Relaxed structures: WSe2

In WSe2, one W atom in 8 was replaced by Nb, Sb or Bi. All runs used one cell of 24 atoms, in which the atoms and the lattice relaxed.

Nb substituting for W in WSe2 (P63/mmc), 1 in 8, relaxed in PBE+D3(BJ) (GPAW):
{"group": "P-6m2", "cell": {"a": 6.599, "c": 12.643}, "sites": [["Nb", "1b", 0, 0, 0.5], ["Se", "2g", 0, 0, 0.1326], ["Se", "2h", "1/3", "2/3", 0.3687], ["Se", "6n", 0.3369, 0.1684, 0.3663], ["Se", "6n", 0.5, 0, 0.1326], ["W", "1c", "1/3", "2/3", 0], ["W", "3j", 0.3333, 0.1667, 0], ["W", "3k", 0.5011, 0.0023, 0.5]]}

Sb substituting for W in WSe2 (P63/mmc), 1 in 8, spin-polarized, relaxed in PBE+D3(BJ) (GPAW):
{"group": "P-6m2", "cell": {"a": 6.732, "c": 12.632}, "sites": [["Sb", "1b", 0, 0, 0.5], ["Se", "2g", 0, 0, 0.1309], ["Se", "2h", "1/3", "2/3", 0.3725], ["Se", "6n", 0.0001, 0.5, 0.1309], ["Se", "6n", 0.3526, 0.1763, 0.3644], ["W", "1c", "1/3", "2/3", 0], ["W", "3j", 0.3334, 0.1667, 0], ["W", "3k", 0.5042, 0.0083, 0.5]]}
